Relaxed structures: ZnCdSn2O6

In ZnCdSn2O6, every Cd atom was replaced by Mg or Sr. Each began in the structure of ZnCdSn2O6, and the atoms and the lattice relaxed within its symmetry.

ZnCdSn2O6 (R3), relaxed in PW91+U (VASP):
{"group": "R3", "cell": {"a": 5.448, "c": 14.514}, "sites": [["Cd", "3a", 0, 0, 0.6293], ["O", "9b", 0.0229, 0.673, 0.4219], ["O", "9b", 0.0671, 0.3596, 0.9152], ["Sn", "3a", 0, 0, 0.1496], ["Sn", "3a", 0, 0, 0.8468], ["Zn", "3a", 0, 0, 0.3631]]}

ZnCdSn2O6 (R3), relaxed in PBE (CP2K):
{"group": "R3", "cell": {"a": 5.517, "c": 14.715}, "sites": [["Cd", "3a", 0, 0, 0.6302], ["O", "9b", 0.0017, 0.6916, 0.7546], ["O", "9b", 0.0626, 0.3592, 0.9138], ["Sn", "3a", 0, 0, 0.1496], ["Sn", "3a", 0, 0, 0.8485], ["Zn", "3a", 0, 0, 0.3663]]}

MgZnSn2O6 (R3), relaxed in PBEsol (our DFT code):
{"group": "R3", "cell": {"a": 5.29, "c": 14.094}, "sites": [["Mg", "3a", 0, 0, 0.3574], ["O", "9b", 0.0029, 0.3039, 0.7527], ["O", "9b", 0.0385, 0.6753, 0.9169], ["Sn", "3a", 0, 0, 0.1474], ["Sn", "3a", 0, 0, 0.8508], ["Zn", "3a", 0, 0, 0.6355]]}

MgZnSn2O6 (R3), relaxed in PW91+U (VASP):
{"group": "R3", "cell": {"a": 5.314, "c": 14.187}, "sites": [["Mg", "3a", 0, 0, 0.3571], ["O", "9b", 0.0033, 0.3027, 0.7516], ["O", "9b", 0.0319, 0.668, 0.917], ["Sn", "3a", 0, 0, 0.1472], ["Sn", "3a", 0, 0, 0.8518], ["Zn", "3a", 0, 0, 0.638]]}

MgZnSn2O6 (R3), relaxed in PBE (CP2K):
{"group": "R3", "cell": {"a": 5.399, "c": 14.345}, "sites": [["Mg", "3a", 0, 0, 0.6413], ["O", "9b", 0.0093, 0.706, 0.7495], ["O", "9b", 0.0335, 0.3628, 0.9137], ["Sn", "3a", 0, 0, 0.1481], ["Sn", "3a", 0, 0, 0.8543], ["Zn", "3a", 0, 0, 0.3666]]}

SrZnSn2O6 (R3), relaxed in PW91+U (VASP):
{"group": "R3", "cell": {"a": 5.532, "c": 14.837}, "sites": [["O", "9b", 0.0092, 0.6554, 0.9092], ["O", "9b", 0.0227, 0.4313, 0.4186], ["Sn", "3a", 0, 0, 0.155], ["Sn", "3a", 0, 0, 0.8484], ["Sr", "3a", 0, 0, 0.3762], ["Zn", "3a", 0, 0, 0.6369]]}

SrZnSn2O6 (R3), relaxed in PBE (CP2K):
{"group": "R3", "cell": {"a": 5.601, "c": 15.239}, "sites": [["O", "9b", 0.0029, 0.6861, 0.2433], ["O", "9b", 0.0218, 0.4234, 0.4219], ["Sn", "3a", 0, 0, 0.1539], ["Sn", "3a", 0, 0, 0.8476], ["Sr", "3a", 0, 0, 0.3726], ["Zn", "3a", 0, 0, 0.6306]]}

SrZnSn2O6 (R3), held on the lattice of ZnCdSn2O6, relaxed in PBEsol (our DFT code):
{"group": "R3", "cell": {"a": 5.406, "c": 14.391}, "sites": [["O", "9b", 0.0072, 0.6886, 0.2429], ["O", "9b", 0.0227, 0.433, 0.4165], ["Sn", "3a", 0, 0, 0.1547], ["Sn", "3a", 0, 0, 0.8496], ["Sr", "3a", 0, 0, 0.3781], ["Zn", "3a", 0, 0, 0.6393]]}

SrZnSn2O6 (R3), held on the lattice of ZnCdSn2O6, relaxed in PW91+U (VASP):
{"group": "R3", "cell": {"a": 5.448, "c": 14.514}, "sites": [["O", "9b", 0.0222, 0.6811, 0.4241], ["O", "9b", 0.1027, 0.3569, 0.9174], ["Sn", "3a", 0, 0, 0.1498], ["Sn", "3a", 0, 0, 0.8454], ["Sr", "3a", 0, 0, 0.6212], ["Zn", "3a", 0, 0, 0.3591]]}

SrZnSn2O6 (R3), held on the lattice of ZnCdSn2O6, relaxed in PBE (CP2K):
{"group": "R3", "cell": {"a": 5.517, "c": 14.714}, "sites": [["O", "9b", 0.0222, 0.6731, 0.4236], ["O", "9b", 0.0976, 0.3571, 0.9157], ["Sn", "3a", 0, 0, 0.1497], ["Sn", "3a", 0, 0, 0.8473], ["Sr", "3a", 0, 0, 0.6233], ["Zn", "3a", 0, 0, 0.3619]]}
